Relaxed structures: KCrP2S7

The amount of As in KCrP2S7 was varied, by putting it in place of one S atom (site 4 of 4) in cells of 33, 22 and 11 atoms. In each cell the atoms and the lattice relaxed.

KCrP2S7 (C2), spin-polarized, relaxed in PBE:
{"group": "C2", "cell": {"a": 8.641, "b": 9.792, "c": 6.592, "beta": 97.03}, "sites": [["Cr", "2a", 0, 0.499, 0], ["K", "2b", 0, 0.8953, 0.5], ["P", "4c", 0.2035, 0.1549, 0.0745], ["S", "2a", 0, 0.028, 0], ["S", "4c", 0.1501, 0.3304, 0.2151], ["S", "4c", 0.1621, 0.5287, 0.7297], ["S", "4c", 0.1759, 0.6669, 0.1721]]}

As substituting for S (site 4 of 4) in KCrP2S7 (C2), 4.76% As, spin-polarized, relaxed in PBE:
33
Lattice="-5.1846 4.872 6.5705 -5.2211 -4.9114 6.5714 7.807 0.0287 6.5526" pbc="T T T"
K -0.447 -1.075 3.364
S -3.568 0.229 4.767
S 2.032 1.611 5.355
P -2.556 1.479 6.032
Cr 3.471 0.007 6.489
S -5.255 -4.641 6.655
S -0.879 0.249 6.653
P 0.842 1.513 7.006
P -3.535 -3.407 7.053
S -3.844 1.643 7.61
As 0.349 -3.194 7.882
S -4.038 -1.652 7.95
S 4.644 -1.602 7.92
S 0.351 3.266 7.938
S -2.524 -4.648 8.323
S 1.865 0.259 8.261
K -1.38 -0.717 10.014
S -0.098 -4.625 11.323
S -4.427 0.318 11.398
S -7.106 -1.773 11.68
S 1.504 -1.686 11.681
S -2.768 3.206 11.668
S 1.157 1.577 11.947
S -7.523 1.534 11.97
P 0.878 -3.377 12.613
P -3.398 1.545 12.679
Cr 2.61 -0.014 13.085
Cr -6.05 0.025 13.16
S -1.736 0.268 13.249
P -0.013 1.51 13.619
S -0.415 -3.222 14.179
S 1.029 0.296 14.886
K -2.111 -1.189 16.553

As substituting for S (site 4 of 4) in KCrP2S7 (C2), 7.14% As, spin-polarized, relaxed in PBE:
22
Lattice="8.6792 0.0602 -0.024 -3.4981 -4.9216 -6.5434 -3.4301 4.8706 -6.542" pbc="T T T"
S -4.218 0.199 -11.338
K 1.293 -1.288 -9.675
S -1.77 0.188 -8.365
S -0.127 3.133 -8.062
S 4.195 -1.671 -8.019
S 3.822 1.623 -7.792
S -0.726 -3.406 -7.749
P -0.778 1.475 -7.123
P 3.473 -3.293 -7.006
Cr 0.827 -4.86 -6.568
Cr -3.419 -0.039 -6.618
S 0.909 0.267 -6.478
S 5.095 -4.576 -6.331
P 2.628 1.537 -6.144
P -1.833 -3.422 -6.027
S -2.066 1.649 -5.546
As 1.968 -3.15 -5.287
S -2.248 -1.628 -5.169
S 2.116 3.296 -5.23
S 3.657 0.313 -4.866
K 0.409 -0.676 -3.035
S 5.96 0.416 -1.775

As substituting for S (site 4 of 4) in KCrP2S7 (C2), 14.3% As, spin-polarized, relaxed in PBE:
11
Lattice="4.2976 -4.838 -0.0466 4.4142 4.9416 -0.0075 -0.9015 0.0155 6.6043" pbc="T T T"
S 4.257 -4.561 0.197
P 1.715 1.509 0.446
As 5.546 1.8 1.146
S 5.624 -1.519 1.272
S 2.779 0.268 1.678
K 3.905 3.947 3.651
S 5.127 0.407 4.758
S 2.5 -1.705 5.032
S 1.904 1.539 5.322
P 6.15 1.654 6.03
Cr 3.483 0.097 6.506
